Relaxed structures: Hf3ZrMo6Cr2

In Hf3ZrMo6Cr2, every Hf atom was replaced by Sc or Ti. Each began in the structure of Hf3ZrMo6Cr2, and the atoms and the lattice relaxed within its symmetry.

Hf3ZrMo6Cr2 (R3m), relaxed in BEEF-vdW (VASP):
{"group": "R3m", "cell": {"a": 5.327, "c": 25.51}, "sites": [["Cr", "3a", 0, 0, 0.0001], ["Cr", "3a", 0, 0, 0.4999], ["Hf", "3a", 0, 0, 0.1873], ["Hf", "3a", 0, 0, 0.3128], ["Hf", "3a", 0, 0, 0.687], ["Mo", "9b", 0.0003, 0.5002, 0.2503], ["Mo", "9b", 0.1668, 0.3336, 0.083], ["Zr", "3a", 0, 0, 0.813]]}

Hf3ZrMo6Cr2 (R3m), relaxed in HSE06 (our DFT code):
{"group": "R3m", "cell": {"a": 5.319, "c": 25.042}, "sites": [["Cr", "3a", 0, 0, 0.0002], ["Cr", "3a", 0, 0, 0.4998], ["Hf", "3a", 0, 0, 0.1872], ["Hf", "3a", 0, 0, 0.3129], ["Hf", "3a", 0, 0, 0.687], ["Mo", "9b", 0.0002, 0.5001, 0.2502], ["Mo", "9b", 0.1668, 0.3335, 0.0831], ["Zr", "3a", 0, 0, 0.8131]]}

ZrSc3Mo6Cr2 (R3m), relaxed in PBEsol (our DFT code) (doubtful: two programs disagree under PBEsol):
{"group": "R3m", "cell": {"a": 5.261, "c": 25.321}, "sites": [["Cr", "3a", 0, 0, 0.0002], ["Cr", "3a", 0, 0, 0.4999], ["Mo", "9b", 0.0001, 0.5001, 0.2501], ["Mo", "9b", 0.0002, 0.5001, 0.7498], ["Sc", "3a", 0, 0, 0.1874], ["Sc", "3a", 0, 0, 0.3127], ["Sc", "3a", 0, 0, 0.6871], ["Zr", "3a", 0, 0, 0.8129]]}

ZrSc3Mo6Cr2 (R3m), relaxed in BEEF-vdW (VASP):
{"group": "R3m", "cell": {"a": 5.33, "c": 25.613}, "sites": [["Cr", "3a", 0, 0, 0.5001], ["Cr", "3a", 0, 0, 0.9997], ["Mo", "9b", 0.1668, 0.3335, 0.0832], ["Mo", "9b", 0.1668, 0.3335, 0.5835], ["Sc", "3a", 0, 0, 0.3129], ["Sc", "3a", 0, 0, 0.6874], ["Sc", "3a", 0, 0, 0.8126], ["Zr", "3a", 0, 0, 0.1871]]}

ZrSc3Mo6Cr2 (R3m), relaxed in HSE06 (our DFT code):
{"group": "R3m", "cell": {"a": 5.313, "c": 25.159}, "sites": [["Cr", "3a", 0, 0, 0.5004], ["Cr", "3a", 0, 0, 0.9994], ["Mo", "9b", 0.1667, 0.3334, 0.0832], ["Mo", "9b", 0.1669, 0.3338, 0.5836], ["Sc", "3a", 0, 0, 0.3129], ["Sc", "3a", 0, 0, 0.6874], ["Sc", "3a", 0, 0, 0.8126], ["Zr", "3a", 0, 0, 0.1868]]}

ZrTi3Mo6Cr2 (R3m), relaxed in PBEsol (our DFT code):
{"group": "R3m", "cell": {"a": 5.191, "c": 24.584}, "sites": [["Cr", "3a", 0, 0, 0.5001], ["Cr", "3a", 0, 0, 0], ["Mo", "9b", 0.0005, 0.5002, 0.2512], ["Mo", "9b", 0.1672, 0.3344, 0.0821], ["Ti", "3a", 0, 0, 0.3138], ["Ti", "3a", 0, 0, 0.6876], ["Ti", "3a", 0, 0, 0.8117], ["Zr", "3a", 0, 0, 0.1869]]}

ZrTi3Mo6Cr2 (R3m), relaxed in BEEF-vdW (VASP):
{"group": "R3m", "cell": {"a": 5.257, "c": 24.848}, "sites": [["Cr", "3a", 0, 0, 0], ["Cr", "3a", 0, 0, 0.4999], ["Mo", "9b", 0.0011, 0.5005, 0.2513], ["Mo", "9b", 0.1669, 0.3338, 0.0821], ["Ti", "3a", 0, 0, 0.1883], ["Ti", "3a", 0, 0, 0.3124], ["Ti", "3a", 0, 0, 0.6862], ["Zr", "3a", 0, 0, 0.8131]]}

ZrTi3Mo6Cr2 (R3m), relaxed in HSE06 (our DFT code):
{"group": "R3m", "cell": {"a": 5.234, "c": 24.358}, "sites": [["Cr", "3a", 0, 0, 0.0003], ["Cr", "3a", 0, 0, 0.4996], ["Mo", "9b", 0.0012, 0.5006, 0.2514], ["Mo", "9b", 0.1669, 0.3339, 0.082], ["Ti", "3a", 0, 0, 0.1884], ["Ti", "3a", 0, 0, 0.3121], ["Ti", "3a", 0, 0, 0.6862], ["Zr", "3a", 0, 0, 0.8131]]}

ZrTi3Mo6Cr2 (R3m), held on the lattice of Hf3ZrMo6Cr2, relaxed in r2SCAN (our DFT code):
{"group": "R3m", "cell": {"a": 5.305, "c": 25.383}, "sites": [["Cr", "3a", 0, 0, 0], ["Cr", "3a", 0, 0, 0.4999], ["Mo", "9b", 0.0009, 0.5005, 0.2513], ["Mo", "9b", 0.1669, 0.3337, 0.082], ["Ti", "3a", 0, 0, 0.1884], ["Ti", "3a", 0, 0, 0.3124], ["Ti", "3a", 0, 0, 0.6862], ["Zr", "3a", 0, 0, 0.8131]]}

ZrTi3Mo6Cr2 (R3m), held on the lattice of Hf3ZrMo6Cr2, relaxed in PBEsol (our DFT code):
{"group": "R3m", "cell": {"a": 5.262, "c": 25.235}, "sites": [["Cr", "3a", 0, 0, 0.4999], ["Cr", "3a", 0, 0, 0], ["Mo", "9b", 0.0009, 0.5005, 0.2512], ["Mo", "9b", 0.1669, 0.3338, 0.0821], ["Ti", "3a", 0, 0, 0.1884], ["Ti", "3a", 0, 0, 0.3124], ["Ti", "3a", 0, 0, 0.6862], ["Zr", "3a", 0, 0, 0.8131]]}

ZrTi3Mo6Cr2 (R3m), held on the lattice of Hf3ZrMo6Cr2, relaxed in BEEF-vdW (VASP):
{"group": "R3m", "cell": {"a": 5.327, "c": 25.511}, "sites": [["Cr", "3a", 0, 0, 0.4999], ["Cr", "3a", 0, 0, 0], ["Mo", "9b", 0.0009, 0.5005, 0.2512], ["Mo", "9b", 0.1669, 0.3338, 0.0821], ["Ti", "3a", 0, 0, 0.1884], ["Ti", "3a", 0, 0, 0.3124], ["Ti", "3a", 0, 0, 0.6862], ["Zr", "3a", 0, 0, 0.8131]]}

ZrTi3Mo6Cr2 (R3m), held on the lattice of Hf3ZrMo6Cr2, relaxed in HSE06 (our DFT code):
{"group": "R3m", "cell": {"a": 5.319, "c": 25.041}, "sites": [["Cr", "3a", 0, 0, 0.5004], ["Cr", "3a", 0, 0, 0.9998], ["Mo", "9b", 0.0005, 0.5002, 0.2513], ["Mo", "9b", 0.1672, 0.3344, 0.082], ["Ti", "3a", 0, 0, 0.3138], ["Ti", "3a", 0, 0, 0.6879], ["Ti", "3a", 0, 0, 0.8115], ["Zr", "3a", 0, 0, 0.1869]]}
